Relaxed structures: NaAsS2

Films of NaAsS2 were cut with (001) or (100) faces. Each has the bulk's composition, and bare surfaces. Indices refer to the conventional cell of the ordered crystal (C2/c). The in-plane lattice was held at the bulk's, and all atoms relaxed.

NaAsS2 (C2/c), relaxed in HSE06 (VASP):
{"group": "C2/c", "cell": {"a": 7.887, "b": 8.418, "c": 6.481, "beta": 122.04}, "sites": [["As", "4e", 0, 0.418, 0.25], ["Na", "4e", 0, 0.1385, 0.75], ["S", "8f", 0.2111, 0.416, 0.7263]]}

The (001) surface of NaAsS2 (C2/c), 13.7 Å film, relaxed in HSE06 (VASP):
20
Lattice="5.7675 -0.0531 0 -0.3212 5.7588 0 0 0 24.2731" pbc="T T F"
S 3.861 2.963 6.522
Na 0.975 2.689 6.591
S 0.461 5.563 6.817
As 3.986 5.096 6.864
S 4.026 5.254 9.242
As 0.524 5.629 9.276
Na 3.849 2.373 9.352
S 0.978 2.076 9.491
S 0.422 5.546 12.028
As 0.967 2.008 12.137
Na 3.305 5.228 12.137
S 3.174 2.335 12.245
S 0.899 1.993 14.782
Na 0.415 4.871 14.922
As 3.097 2.228 14.997
S 3.312 4.506 15.031
As 3.468 4.553 17.409
S 3.159 2.294 17.456
Na 0.286 1.967 17.682
S -0.174 4.83 17.751

The (001) surface of NaAsS2 (C2/c), 13.7 Å film, relaxed in PBEsol (GPAW):
20
Lattice="5.6217 0.0005 0 -0.261 5.6156 0 0 0 24.2731" pbc="T T F"
S 3.829 2.856 6.489
Na 1.021 2.601 6.556
As 3.952 5.014 6.831
S 0.601 5.409 6.842
S 3.881 5.181 9.244
Na 3.765 2.374 9.312
As 0.561 5.481 9.344
S 0.971 2.111 9.524
S 0.415 5.392 12.009
As 0.89 2.035 12.137
Na 3.24 5.158 12.137
S 3.136 2.353 12.264
S 0.818 1.95 14.749
As 3.054 2.203 14.929
S 3.247 4.516 15.029
Na 0.424 4.762 14.961
S 3.128 2.167 17.431
As 3.417 4.454 17.442
Na 0.33 1.878 17.718
S -0.054 4.676 17.784

The (001) surface of NaAsS2 (C2/c), 13.7 Å film, relaxed in r2SCAN (VASP):
20
Lattice="5.7177 -0.0178 0 -0.2837 5.7107 0 0 0 24.2731" pbc="T T F"
S 3.83 2.902 6.522
Na 0.972 2.628 6.591
As 3.957 5.042 6.845
S 0.496 5.474 6.806
S 3.962 5.233 9.258
As 0.527 5.572 9.294
Na 3.804 2.376 9.353
S 0.955 2.082 9.478
S 0.45 5.487 12.042
As 0.957 2.011 12.137
Na 3.311 5.203 12.137
S 3.179 2.337 12.231
S 0.885 2.008 14.796
Na 0.44 4.859 14.92
As 3.097 2.256 14.979
S 3.311 4.552 15.015
As 3.502 4.566 17.428
S 3.193 2.292 17.467
Na 0.341 1.967 17.682
S -0.084 4.809 17.751

The (100) surface of NaAsS2 (C2/c), 13.2 Å film, relaxed in HSE06 (VASP):
32
Lattice="6.4809 0 0 0 8.4173 0 0 0 25.7492" pbc="T T F"
S 2.621 0.636 6.516
S 5.861 7.781 6.516
As 0.67 0.661 7.877
As 3.911 7.756 7.877
Na 3.599 2.821 8.049
Na 0.359 5.596 8.049
S 4.631 0.749 9.42
S 1.391 7.668 9.42
S 1.419 3.507 9.652
S 4.66 4.91 9.652
As 5.581 3.495 11.106
As 2.34 4.922 11.106
Na 2.431 1.146 11.186
Na 5.671 7.271 11.186
S 3.501 3.547 12.494
S 0.261 4.87 12.494
S 0.271 0.662 13.256
S 3.511 7.756 13.256
As 4.672 0.714 14.643
Na 1.341 3.063 14.563
Na 4.582 5.355 14.563
As 1.432 7.704 14.643
S 2.353 0.702 16.097
S 5.593 7.716 16.097
S 5.622 3.46 16.329
S 2.381 4.958 16.329
Na 0.173 1.387 17.7
Na 3.413 7.03 17.7
As 3.102 3.548 17.872
As 6.342 4.869 17.872
S 1.152 3.572 19.233
S 4.392 4.845 19.233

The (100) surface of NaAsS2 (C2/c), 13.2 Å film, relaxed in PBEsol (GPAW):
32
Lattice="6.4667 0 0 0 8.1324 0 0 0 25.7492" pbc="T T F"
S 2.622 0.587 6.579
S 5.856 7.545 6.579
As 0.669 0.665 8.005
Na 3.607 2.757 8.037
Na 0.374 5.375 8.037
As 3.902 7.467 8.005
S 4.712 0.796 9.515
S 1.479 7.337 9.515
S 1.42 3.354 9.666
S 4.653 4.778 9.666
As 5.639 3.327 11.118
As 2.405 4.806 11.118
Na 2.448 1.118 11.244
Na 5.682 7.015 11.244
S 3.538 3.395 12.534
S 0.305 4.738 12.534
S 0.226 0.671 13.215
S 3.459 7.461 13.215
Na 1.316 2.948 14.505
Na 4.549 5.184 14.505
As 4.592 0.739 14.632
As 1.358 7.393 14.632
S 2.344 0.712 16.083
S 5.578 7.42 16.083
S 5.519 3.271 16.234
S 2.285 4.862 16.234
Na 0.156 1.309 17.712
As 3.095 3.401 17.744
As 6.329 4.731 17.744
Na 3.39 6.824 17.712
S 1.142 3.479 19.171
S 4.375 4.653 19.171

The (100) surface of NaAsS2 (C2/c), 13.2 Å film, relaxed in r2SCAN (VASP):
32
Lattice="6.516 0 0 0 8.2966 0 0 0 25.7492" pbc="T T F"
S 2.63 0.642 6.524
S 5.888 7.655 6.524
As 0.668 0.661 7.899
As 3.926 7.635 7.899
Na 3.613 2.799 8.071
Na 0.355 5.497 8.071
S 4.655 0.749 9.45
S 1.397 7.547 9.45
S 1.437 3.45 9.686
S 4.695 4.847 9.686
As 5.664 3.435 11.144
As 2.406 4.862 11.144
Na 2.451 1.115 11.216
Na 5.709 7.181 11.216
S 3.525 3.454 12.543
S 0.267 4.843 12.543
S 0.268 0.694 13.207
S 3.526 7.602 13.207
Na 1.342 3.033 14.534
Na 4.6 5.264 14.534
As 4.644 0.714 14.605
As 1.386 7.583 14.605
S 2.356 0.699 16.063
S 5.614 7.598 16.063
S 5.653 3.399 16.299
S 2.395 4.897 16.299
Na 0.18 1.349 17.678
Na 3.438 6.948 17.678
As 3.124 3.487 17.85
As 6.382 4.809 17.85
S 1.162 3.506 19.225
S 4.42 4.79 19.225
